Relaxed structures: TiVSi4

In TiVSi4, a fraction x of the Ti atoms was replaced by Ta. Every composition used one cell of 12 atoms with 2 of these sites, and the atoms and the lattice relaxed.

TaVSi4 (F222), relaxed in PBE (VASP):
{"group": "F222", "cell": {"a": 4.68, "b": 8.301, "c": 8.572}, "sites": [["Si", "8f", 0, 0.1589, 0], ["Si", "8i", 0.25, 0.098, 0.25], ["Ta", "4b", 0, 0, 0.5], ["V", "4d", 0.25, 0.25, 0.75]]}
